Computed properties of Sn2Ge3S2Se3 (R3m)

The starting structure is that of GeSe (Fm-3m), with 2/5 of the Ge replaced by Sn and 2/5 of the Se replaced by S in one ordered arrangement.

Structure relaxed by r2SCAN in our DFT code. Relaxed separately: the hybrid HSE06 (our DFT code), PBEsol (our DFT code) and the machine-learned potential MACE-MPA-0.

Computing times, on virtual CPUs of a shared AMD EPYC server
Method | k-points | One run
r2SCAN (our DFT code) | 7×7×7 | 2.8 min on 1 CPU
r2SCAN (VASP) | 7×7×7 | not given
PBEsol (our DFT code) | 7×7×7 | 87 s on 1 CPU
r2SCAN+rVV10 (our DFT code) | 7×7×7 | 87 s on 1 CPU
HSE06 (our DFT code) | 4×4×4 | 2.3 min on 2 CPUs
HSEsol (our DFT code) | 4×4×4 | 2.3 min on 2 CPUs
MACE-MPA-0 | n/a | under 1 s on 1 CPU
One run is the wall time to compute the 10-atom cell from scratch, at fixed geometry with those k-points, plus any analysis of its bands, orbitals and charges, which differs between methods. Semilocal runs correct the energies, forces and stresses of HSE06 (our DFT code) and HSEsol (our DFT code) for a coarse k-mesh, and a single run's time leaves them out.

The formation energy's elemental references include the S8 molecule. The HSE06 k-mesh is coarse, which can put its gap about 0.1 eV off.

data_Sn2Ge3S2Se3
_symmetry_space_group_name_H-M 'R3m'
_symmetry_Int_Tables_number 160
_cell_length_a 3.951
_cell_length_b 3.951
_cell_length_c 54.563
_cell_angle_alpha 90
_cell_angle_beta 90
_cell_angle_gamma 120
loop_
_atom_site_label
_atom_site_fract_x
_atom_site_fract_y
_atom_site_fract_z
S1 0 0 0.702
S2 0 0 0.4929
Ge1 0 0 0.4072
Ge2 0 0 0.8048
Ge3 0 0 0.1978
Se1 0 0 0.0983
Se2 0 0 0.8888
Se3 0 0 0.2972
Sn1 0 0 0.0094
Sn2 0 0 0.6016

Ge has 3 S at 2.56 to 3.10 and 3 Se at 2.64 to 3.15 Å.

Method | Band gap (eV) | Formation energy (eV/atom) | Volume per atom (Å³) | Highest TO phonon at Γ (cm⁻¹)
r2SCAN | 0.10 | −0.256 | 24.58 | n/a
HSE06 | 0.26 | −0.235 | 24.14 | n/a
PBEsol | n/a | −0.325 | 22.53 | 239
MACE-MPA-0 | n/a | −0.282 | 24.50 | 239

The polar vibrations of monochalcogenides of Ge, Sn or Pb are sensitive to the pseudopotential, the basis and, with a narrow gap or none, the k-mesh. Under one functional, two programs can differ on them by tens of cm⁻¹, and even on whether the cell is stable, so a difference between methods needn't come from the functional. At 0 K, PBEsol finds it unstable against strain.